Relaxed structures: Zn6SSe2Te3

In Zn6SSe2Te3, a fraction x of the Zn atoms was replaced by Mg. Every composition used one cell of 12 atoms with 6 of these sites, and the atoms and the lattice relaxed.

Zn6SSe2Te3 (Pm), relaxed in r2SCAN (our DFT code):
{"group": "Pm", "cell": {"a": 7.15, "b": 4.144, "c": 10.105, "beta": 90.31}, "sites": [["S", "1b", 0.1725, 0.5, 0.0888], ["Se", "1a", 0.3298, 0, 0.4109], ["Se", "1b", 0.4912, 0.5, 0.7434], ["Te", "1a", 0.0095, 0, 0.7608], ["Te", "1a", 0.6626, 0, 0.0766], ["Te", "1b", 0.8368, 0.5, 0.4188], ["Zn", "1a", 0.0257, 0, 0.0198], ["Zn", "1a", 0.3436, 0, 0.6548], ["Zn", "1a", 0.6516, 0, 0.3341], ["Zn", "1b", 0.1813, 0.5, 0.323], ["Zn", "1b", 0.4743, 0.5, 0.99], ["Zn", "1b", 0.821, 0.5, 0.6787]]}

Zn6SSe2Te3 (Pm), relaxed in LDA (SIESTA):
{"group": "Pm", "cell": {"a": 7.084, "b": 4.108, "c": 10.01, "beta": 90.35}, "sites": [["S", "1b", 0.1707, 0.5, 0.0886], ["Se", "1a", 0.3284, 0, 0.4101], ["Se", "1b", 0.4908, 0.5, 0.7434], ["Te", "1a", 0.012, 0, 0.7619], ["Te", "1a", 0.6619, 0, 0.0755], ["Te", "1b", 0.8381, 0.5, 0.4193], ["Zn", "1a", 0.0268, 0, 0.0219], ["Zn", "1a", 0.346, 0, 0.6537], ["Zn", "1a", 0.651, 0, 0.3339], ["Zn", "1b", 0.1826, 0.5, 0.3214], ["Zn", "1b", 0.4702, 0.5, 0.99], ["Zn", "1b", 0.8214, 0.5, 0.6802]]}

Mg2Zn4SSe2Te3 (Pm), relaxed in PBEsol (our DFT code):
{"group": "Pm", "cell": {"a": 7.267, "b": 4.172, "c": 10.239, "beta": 90.1}, "sites": [["Mg", "1b", 0.1931, 0.5, 0.6787], ["Mg", "1b", 0.8121, 0.5, 0.3229], ["S", "1b", 0.1717, 0.5, 0.9189], ["Se", "1a", 0.3428, 0, 0.5787], ["Se", "1b", 0.4787, 0.5, 0.2497], ["Te", "1a", 0.017, 0, 0.2357], ["Te", "1a", 0.6607, 0, 0.9253], ["Te", "1b", 0.8321, 0.5, 0.5909], ["Zn", "1a", 0.0238, 0, 0.9822], ["Zn", "1a", 0.3438, 0, 0.3387], ["Zn", "1a", 0.6519, 0, 0.6701], ["Zn", "1b", 0.4724, 0.5, 0.0084]]}

Mg3Zn3SSe2Te3 (Pm), relaxed in PBEsol (our DFT code):
{"group": "Pm", "cell": {"a": 7.322, "b": 4.23, "c": 10.29, "beta": 90.6}, "sites": [["Mg", "1a", 0.032, 0, 0.9756], ["Mg", "1a", 0.3486, 0, 0.3456], ["Mg", "1a", 0.6459, 0, 0.6672], ["S", "1b", 0.1823, 0.5, 0.9074], ["Se", "1a", 0.3144, 0, 0.5948], ["Se", "1b", 0.5002, 0.5, 0.2517], ["Te", "1a", 0.0004, 0, 0.2423], ["Te", "1a", 0.6534, 0, 0.9321], ["Te", "1b", 0.8445, 0.5, 0.5765], ["Zn", "1b", 0.1784, 0.5, 0.6779], ["Zn", "1b", 0.4762, 0.5, 0.0096], ["Zn", "1b", 0.8237, 0.5, 0.3193]]}

Mg3Zn3SSe2Te3 (Pm), relaxed in LDA (SIESTA):
{"group": "Pm", "cell": {"a": 7.282, "b": 4.232, "c": 10.248, "beta": 90.16}, "sites": [["Mg", "1a", 0.0318, 0, 0.9755], ["Mg", "1a", 0.3472, 0, 0.346], ["Mg", "1a", 0.6482, 0, 0.6672], ["S", "1b", 0.1814, 0.5, 0.9078], ["Se", "1a", 0.3163, 0, 0.5954], ["Se", "1b", 0.4976, 0.5, 0.2521], ["Te", "1a", 0.0008, 0, 0.2417], ["Te", "1a", 0.654, 0, 0.9321], ["Te", "1b", 0.8456, 0.5, 0.5764], ["Zn", "1b", 0.18, 0.5, 0.6785], ["Zn", "1b", 0.4748, 0.5, 0.0091], ["Zn", "1b", 0.8224, 0.5, 0.3183]]}

Mg5ZnSSe2Te3 (Pm), relaxed in PBEsol (our DFT code):
{"group": "Pm", "cell": {"a": 7.442, "b": 4.298, "c": 10.49, "beta": 91.03}, "sites": [["Mg", "1a", 0.0233, 0, 0.0348], ["Mg", "1a", 0.3475, 0, 0.6473], ["Mg", "1a", 0.6486, 0, 0.3313], ["Mg", "1b", 0.4579, 0.5, 0.9834], ["Mg", "1b", 0.8299, 0.5, 0.6823], ["S", "1b", 0.1684, 0.5, 0.1002], ["Se", "1a", 0.3198, 0, 0.4017], ["Se", "1b", 0.4955, 0.5, 0.7363], ["Te", "1a", 0.0241, 0, 0.7711], ["Te", "1a", 0.6549, 0, 0.0705], ["Te", "1b", 0.8507, 0.5, 0.4173], ["Zn", "1b", 0.1794, 0.5, 0.3239]]}

Mg6SSe2Te3 (Pm), relaxed in r2SCAN (our DFT code):
{"group": "Pm", "cell": {"a": 7.531, "b": 4.358, "c": 10.632, "beta": 90.55}, "sites": [["Mg", "1a", 0.0246, 0, 0.0242], ["Mg", "1a", 0.3471, 0, 0.6539], ["Mg", "1a", 0.6504, 0, 0.3333], ["Mg", "1b", 0.1851, 0.5, 0.3231], ["Mg", "1b", 0.4663, 0.5, 0.9864], ["Mg", "1b", 0.8219, 0.5, 0.6806], ["S", "1b", 0.1696, 0.5, 0.0898], ["Se", "1a", 0.3296, 0, 0.4104], ["Se", "1b", 0.4918, 0.5, 0.7415], ["Te", "1a", 0.0145, 0, 0.7637], ["Te", "1a", 0.6588, 0, 0.074], ["Te", "1b", 0.8402, 0.5, 0.4191]]}

Mg6SSe2Te3 (Pm), relaxed in LDA (SIESTA):
{"group": "Pm", "cell": {"a": 7.47, "b": 4.337, "c": 10.555, "beta": 90.72}, "sites": [["Mg", "1a", 0.0227, 0, 0.0251], ["Mg", "1a", 0.3484, 0, 0.6532], ["Mg", "1a", 0.6516, 0, 0.3328], ["Mg", "1b", 0.1848, 0.5, 0.3232], ["Mg", "1b", 0.464, 0.5, 0.986], ["Mg", "1b", 0.8247, 0.5, 0.6818], ["S", "1b", 0.1673, 0.5, 0.0897], ["Se", "1a", 0.3293, 0, 0.4097], ["Se", "1b", 0.4926, 0.5, 0.7411], ["Te", "1a", 0.0173, 0, 0.7647], ["Te", "1a", 0.6567, 0, 0.073], ["Te", "1b", 0.8407, 0.5, 0.4198]]}
